Relaxed structures: Sr2ZrSnO6

In Sr2ZrSnO6, one Sr atom in 6 was replaced by K, Ba or La. All runs used one cell of 30 atoms, in which the atoms and the lattice relaxed.

K substituting for Sr in Sr2ZrSnO6 (I4/m), 1 in 6, spin-polarized, relaxed in PBE (VASP):
{"group": "I-4", "cell": {"a": 5.817, "c": 25.007}, "sites": [["K", "2d", 0, 0.5, 0.75], ["O", "4e", 0, 0, 0.0826], ["O", "4e", 0, 0, 0.2502], ["O", "4e", 0, 0, 0.4169], ["O", "8g", 0.1979, 0.6994, 0.0001], ["O", "8g", 0.2036, 0.7058, 0.3339], ["O", "8g", 0.2137, 0.7149, 0.6613], ["Sn", "2a", 0, 0, 0], ["Sn", "4e", 0, 0, 0.3331], ["Sr", "2c", 0, 0.5, 0.25], ["Sr", "4f", 0, 0.5, 0.0852], ["Sr", "4f", 0, 0.5, 0.5837], ["Zr", "2b", 0, 0, 0.5], ["Zr", "4e", 0, 0, 0.1675]]}

Ba substituting for Sr in Sr2ZrSnO6 (I4/m), 1 in 6, relaxed in PBE (VASP):
{"group": "I-4", "cell": {"a": 5.816, "c": 25.062}, "sites": [["Ba", "2d", 0, 0.5, 0.75], ["O", "4e", 0, 0, 0.0827], ["O", "4e", 0, 0, 0.2501], ["O", "4e", 0, 0, 0.4169], ["O", "8g", 0.1972, 0.6989, 0.0002], ["O", "8g", 0.2011, 0.7028, 0.333], ["O", "8g", 0.205, 0.7062, 0.6637], ["Sn", "2a", 0, 0, 0], ["Sn", "4e", 0, 0, 0.334], ["Sr", "2c", 0, 0.5, 0.25], ["Sr", "4f", 0, 0.5, 0.0838], ["Sr", "4f", 0, 0.5, 0.5821], ["Zr", "2b", 0, 0, 0.5], ["Zr", "4e", 0, 0, 0.1658]]}

La substituting for Sr in Sr2ZrSnO6 (I4/m), 1 in 6, relaxed in PBE (VASP):
{"group": "I-4", "cell": {"a": 5.815, "c": 25.206}, "sites": [["La", "2d", 0, 0.5, 0.75], ["O", "4e", 0, 0, 0.0835], ["O", "4e", 0, 0, 0.2494], ["O", "4e", 0, 0, 0.4173], ["O", "8g", 0.1795, 0.3163, 0.8289], ["O", "8g", 0.1858, 0.3097, 0.1667], ["O", "8g", 0.1951, 0.6963, 0.9999], ["Sn", "2a", 0, 0, 0], ["Sn", "4e", 0, 0, 0.3336], ["Sr", "2c", 0, 0.5, 0.25], ["Sr", "4f", 0, 0.5, 0.0821], ["Sr", "4f", 0, 0.5, 0.5829], ["Zr", "2b", 0, 0, 0.5], ["Zr", "4e", 0, 0, 0.1662]]}
